Computed properties of PdPt5Fe2 (I4/mmm)

PdPt5Fe2 was built from Ni3Fe (Pm-3m) by replacing 83.3% of the Ni by Pt in an ordered pattern, then replacing Ni by Pd.

The geometry is from r2SCAN (500 eV cutoff) under symmetry constraints. Values from the hybrid HSE06 and PBEsol follow a separate relaxation.

Computing times, on virtual CPUs of a shared AMD EPYC server
Method | k-points | One run
r2SCAN | 10×10×10 | 2.2 min on 2 CPUs
PBEsol | 10×10×10 | 2.2 min on 1 CPU
r2SCAN+rVV10 | 10×10×10 | 59 s on 2 CPUs
HSE06 | 8×8×8 | 75 s on 16 CPUs
HSEsol | 8×8×8 | 2.2 min on 16 CPUs
PBEsol+DMFT (w2dynamics) | 10×10×10 | not given
One run is the wall time to compute the 8-atom cell from scratch, at fixed geometry with those k-points, plus any analysis of its bands, orbitals and charges, which differs between methods. DMFT's k-points and times are for primitive cells, which can have fewer atoms, and one run covers its bands and all the iterations of its loop.

HSE06 tends to make a metal's bands too wide and its moments too large, so a GGA is often nearer to measurement. The density of states is a broadened average over interpolated bands, and can be 20% or more from the value at the Fermi level itself. Bulk PdPt5Fe2 was computed with parallel spins. At its relaxed geometry under PBEsol, the lower of two antiparallel starts ends about 50 meV per magnetic atom lower, so the moment, gap and stability given are not the ground state's.

The crystal is tetragonal (I4/mmm). Its primitive cell in JSON:
{"lattice_angstrom": [[-2.7485, -2.7485, 3.8785], [2.7485, -2.7485, 3.8785], [2.7485, 2.7485, 3.8785]], "species": ["Fe", "Fe", "Pt", "Pt", "Pt", "Pt", "Pt", "Pd"], "fractional": [[0.0, 0.0, 0.0], [0.5, 0.0, 0.5], [0.0, 0.5, 0.0], [0.5, 0.5, 0.5], [0.5, 0.0, 0.0], [0.0, 0.0, 0.5], [0.0, 0.5, 0.5], [0.5, 0.5, 0.0]]}

At 0 K, r2SCAN finds no imaginary vibration at the zone centre.

Property | r2SCAN | HSE06 | PBEsol
Formation energy (eV/atom) | −0.278 | −0.455 | −0.167
Spin moment per atom (μB) | 1.18 | 1.31 | 1.07
Volume per atom (Å³) | 14.65 | 14.68 | 14.29
Bulk modulus (GPa) | n/a | n/a | 246
Density of states at E_F (states/eV per atom) | 0.70 | 0.39 | 1.14

It has no band gap in r2SCAN, and the states at the Fermi level are mainly Pt d and Fe d. It has none in HSE06 or HSEsol either. Dynamical mean-field theory (PBEsol+DMFT in w2dynamics; U = 6.6 eV and J = 0.82 eV on Fe d; U = 5.1 eV and J = 0.7 eV on Pd d) describes the paramagnet at 600 K. Such results depend on U and J. The paramagnet is a bad metal, in which d electrons of Fe scatter too strongly to form quasiparticles, so it has no mass enhancement. It has unscreened d moments of up to 2.9 μB.